Crystal record: HfAgAu7 (Fmm2)

This crystal was built from TiAu8 (I4/mmm) by replacing Ti by Hf, then replacing 12.5% of the Au by Ag in an ordered pattern.

The geometry is from r2SCAN (VASP, 450 eV cutoff) under symmetry constraints. Values from PBEsol (VASP) and the machine-learned potential MACE-MPA-0 follow a separate relaxation.

Computing times, on virtual CPUs of a shared AMD EPYC server
Method | k-points | One run
r2SCAN (VASP) | 8×8×8 | not given
r2SCAN (GPAW) | 8×8×8 | 9.9 min on 8 CPUs
PBEsol (VASP) | 8×8×8 | not given
MACE-MPA-0 | n/a | under 1 s on 1 CPU
One run is the wall time to compute the 9-atom cell from scratch, at fixed geometry with those k-points, plus any analysis of its bands, orbitals and charges, which differs between methods.

The density of states is a broadened average over interpolated bands, and can be 20% or more from the value at the Fermi level itself.

data_HfAgAu7
_symmetry_space_group_name_H-M 'Fmm2'
_symmetry_Int_Tables_number 42
_cell_length_a 4.119
_cell_length_b 12.409
_cell_length_c 12.614
_cell_angle_alpha 90
_cell_angle_beta 90
_cell_angle_gamma 90
loop_
_atom_site_label
_atom_site_fract_x
_atom_site_fract_y
_atom_site_fract_z
Hf1 0 0 0.9947
Ag1 0 0 0.6714
Au1 0 0 0.3363
Au2 0 0.3407 0.0025
Au3 0 0.3321 0.3344
Au4 0 0.1611 0.1618

Property | r2SCAN | PBEsol | MACE-MPA-0
Formation energy (eV/atom) | −0.175 | −0.178 | −0.191
Volume per atom (Å³) | 17.91 | 17.31 | 18.28
Bulk modulus (GPa) | n/a | n/a | 121
Density of states within 0.4 eV of E_F (states/eV per atom) | 0.44 | 0.48 | n/a

It has no band gap in r2SCAN.

At 0 K, MACE-MPA-0 finds no imaginary vibration in a supercell of 72 atoms.